Tetragonal Ca2CuO2F2 from first principles

This crystal was derived from Ba2CuO2F2 (I4/mmm) by replacing Ba by Ca.

The geometry is from r2SCAN (our DFT code, 500 eV cutoff) under symmetry constraints. Values from the machine-learned potential SevenNet-l3i5 and vdW-DF2 (VASP) follow a separate relaxation.

Computing times, on virtual CPUs of a shared AMD EPYC server
Method | k-points | One run
r2SCAN (our DFT code) | 11×11×11 | 58 s on 1 CPU
vdW-DF2 (VASP) | 11×11×11 | not given
r2SCAN+rVV10 (our DFT code) | 11×11×11 | 47 s on 1 CPU
HSE06 (our DFT code) | 9×9×9 | 32 s on 8 CPUs
SevenNet-l3i5 | n/a | under 1 s on 1 CPU
PBEsol+DMFT (w2dynamics) | 10×10×10 | not given
One run is the wall time to compute the 7-atom cell from scratch, at fixed geometry with those k-points, plus any analysis of its bands, orbitals and charges, which differs between methods. DMFT's k-points and times are for primitive cells, which can have fewer atoms, and one run covers its bands and all the iterations of its loop.

A machine-learned potential finds that this structure, once disturbed, distorts and gains at least 103 meV per atom. vdW-DF2 is the second nonlocal van der Waals functional, made for molecules. The density of states is a broadened average over interpolated bands, and can be 20% or more from the value at the Fermi level itself.

The crystal is tetragonal (I4/mmm). Its primitive cell in fractional coordinates:
a, b, c = 3.772, 3.772, 6.787 Å; α, β, γ = 106.13°, 73.87°, 90°
O 0.5 0 0
O 0 0.5 0
F 0.1957 0.8043 0.6086
F 0.8043 0.1957 0.3914
Cu 0 0 0
Ca 0.3753 0.6247 0.2493
Ca 0.6247 0.3753 0.7507

At 0 K, r2SCAN finds it unstable, with imaginary vibration at the zone centre (down to 111i cm⁻¹).

Method | Formation energy (eV/atom) | Volume per atom (Å³) | Density of states at E_F (states/eV per atom) | Highest phonon at Γ (cm⁻¹)
r2SCAN | −2.840 | 12.69 | 0.11 | 692
SevenNet-l3i5 | −2.602 | 13.20 | n/a | 633
vdW-DF2 | −2.931 | 13.74 | 0.11 | 630

It has no band gap in r2SCAN, and the states at the Fermi level are mainly Cu d and O p. It has none in HSE06 either. Dynamical mean-field theory (PBEsol+DMFT in w2dynamics; U = 9.4 eV and J = 0.98 eV on Cu d; a static U of 12 eV on F p and 8 eV on O p) describes the paramagnet at 600 K. Such results depend on U and J, and a gap is typically 0.6 eV off. The paramagnet is an insulator, whose states are 78% Cu d just below the gap and 79% just above. It has a gap of about 0.8 eV and unscreened d moments of up to 0.8 μB.